Computed properties of Hf5CP4 (R-3m)

This crystal was derived from Hf5CN4 (R-3m; itself made from Ti5CN4 by substitution) by replacing N by P.

The geometry is from PBEsol (Quantum ESPRESSO, 45 Ry cutoff) under symmetry constraints. Values from the machine-learned potential MACE-MPA-0 follow a separate relaxation.

Computing times, on virtual CPUs of a shared server
Method | k-points | One run
PBEsol (Quantum ESPRESSO) | 10×10×10 | 5.2 min on 8 CPUs
MACE-MPA-0 | n/a | under 1 s on 1 CPU
One run is the wall time to compute the 10-atom cell from scratch, at fixed geometry with those k-points, plus any analysis of its bands, orbitals and charges, which differs between methods.

The formation energy's elemental references include diamond-cubic C and orthorhombic P. The density of states is a broadened average over interpolated bands, and can be 20% or more from the value at the Fermi level itself.

The crystal is trigonal (R-3m). Its primitive cell in extended XYZ format, in Å:
10
Lattice="-1.7737 3.0722 0 -3.5475 0 0 1.7737 -1.0241 14.97" pbc="T T T"
C -1.774 1.024 7.485
P 0 0 4.649
P -3.547 2.048 1.548
P 0 0 13.422
P -3.547 2.048 10.321
Hf -1.774 1.024 11.881
Hf 0 0 0
Hf -1.774 1.024 3.089
Hf 0 0 8.682
Hf -3.547 2.048 6.288

Property | Method and value
Formation energy (eV/atom) | PBEsol gives −1.212, MACE-MPA-0 gives −1.169
Volume per atom (Å³) | PBEsol gives 16.32, MACE-MPA-0 gives 16.53
Bulk modulus (GPa) | MACE-MPA-0 gives 140
Density of states at E_F (states/eV per atom) | PBEsol gives 0.35

It has no band gap in PBEsol, and the states at the Fermi level are mainly Hf d.

At 0 K, MACE-MPA-0 finds no imaginary vibration in a supercell of 40 atoms.